Sc3BiSe4S2 (P21/m)

This crystal was derived from Sc3BiS6 (P21/m) by replacing 66.7% of the S by Se in an ordered pattern.

VASP relaxed the cell in r2SCAN, with PBE PAW potentials (S, Sc_sv, Se, Bi_d), a 450 eV cutoff, Gaussian smearing of 0.02 eV. That geometry also served for the hybrid HSE06 (VASP).

Computing times, on virtual CPUs of a shared Intel Xeon server
Method | k-points | One run
r2SCAN (VASP) | 2×5×2 | 5 min on 4 CPUs
SCAN (VASP) | 2×5×2 | 6.8 min on 4 CPUs
v2-sregTM (VASP) | 2×5×2 | 3.8 min on 4 CPUs
r2SCANh (VASP) | 1×3×1 | 4.5 min on 4 CPUs
HSE06 (VASP) | 1×3×1 | 6 min on 4 CPUs
One run is the wall time to compute the 20-atom cell from scratch, at fixed geometry with those k-points, plus any analysis of its bands, orbitals and charges, which differs between methods.

Spin-orbit coupling is left out of the properties listed below, though the crystal holds Bi. The formation energy's elemental references include the S8 molecule.

The crystal is monoclinic (P21/m). Its primitive cell in extended XYZ format, in Å:
20
Lattice="11.2094 0 -0.0537 0 3.9285 0 -3.8695 0 10.5301" pbc="T T T"
Se -2.392 2.946 10.248
Se 9.732 0.982 0.229
Se 2.203 2.946 5.876
Se 5.137 0.982 4.6
Se 4.979 2.946 1.213
Se 2.36 0.982 9.263
Se 8.034 2.946 6.088
Se -0.694 0.982 4.388
S 5.068 2.946 8.104
S 2.272 0.982 2.372
S 8.034 2.946 2.526
S -0.694 0.982 7.95
Sc -0.465 2.946 6.281
Sc 7.805 0.982 4.196
Sc 3.551 2.946 3.492
Sc 3.789 0.982 6.984
Sc 3.697 2.946 10.417
Sc 3.643 0.982 0.06
Bi -0.401 2.946 2.064
Bi 7.741 0.982 8.413

Band gap (eV): r2SCAN gives 1.50, HSE06 gives 2.04
Formation energy (eV/atom): r2SCAN gives −1.579
Volume per atom (Å³): r2SCAN gives 23.14
Harmonic-mean electron mass (m_e): r2SCAN gives 1.404

In r2SCAN the gap is nearly direct; the valence edge is mainly Se p and S p; the conduction edge is mainly Sc d.

At 0 K, the machine-learned potential PET-OMat-S finds no imaginary vibration in a supercell of 80 atoms. Its r2SCAN energy of mixing from Sc3BiS6 and Sc3BiSe6 in the P21/m structure is +10 meV/atom.